Relaxed structures: VB2

Shear strain was applied to VB2 between [0001] and [11-20]. The strain is the decrease of the right angle between them, in hundredths of a radian. Only the atoms relaxed in the strained cells.

VB2 (P6/mmm), +2.25% shear strain between [0001] and [11-20], relaxed in PBEsol:
{"group": "C2/m", "cell": {"a": 2.981, "b": 5.163, "c": 2.988, "beta": 91.29}, "sites": [["B", "4h", 0, 0.3333, 0.5], ["V", "2a", 0, 0, 0]]}

VB2 (P6/mmm), +2.25% shear strain between [0001] and [11-20], relaxed in r2SCAN:
{"group": "C2/m", "cell": {"a": 2.985, "b": 5.17, "c": 3.014, "beta": 91.29}, "sites": [["B", "4h", 0, 0.3333, 0.5], ["V", "2a", 0, 0, 0]]}

VB2 (P6/mmm), +4.5% shear strain between [0001] and [11-20], relaxed in PBEsol:
{"group": "C2/m", "cell": {"a": 2.981, "b": 5.163, "c": 2.988, "beta": 92.58}, "sites": [["B", "4h", 0, 0.3332, 0.5], ["V", "2a", 0, 0, 0]]}

VB2 (P6/mmm), +4.5% shear strain between [0001] and [11-20], relaxed in r2SCAN:
{"group": "C2/m", "cell": {"a": 2.986, "b": 5.17, "c": 3.015, "beta": 92.58}, "sites": [["B", "4h", 0, 0.3333, 0.5], ["V", "2a", 0, 0, 0]]}

VB2 (P6/mmm), +6.75% shear strain between [0001] and [11-20], relaxed in PBEsol:
{"group": "C2/m", "cell": {"a": 2.982, "b": 5.163, "c": 2.989, "beta": 93.87}, "sites": [["B", "4h", 0, 0.3331, 0.5], ["V", "2a", 0, 0, 0]]}

VB2 (P6/mmm), +6.75% shear strain between [0001] and [11-20], relaxed in r2SCAN:
{"group": "C2/m", "cell": {"a": 2.987, "b": 5.17, "c": 3.016, "beta": 93.87}, "sites": [["B", "4h", 0, 0.3332, 0.5], ["V", "2a", 0, 0, 0]]}
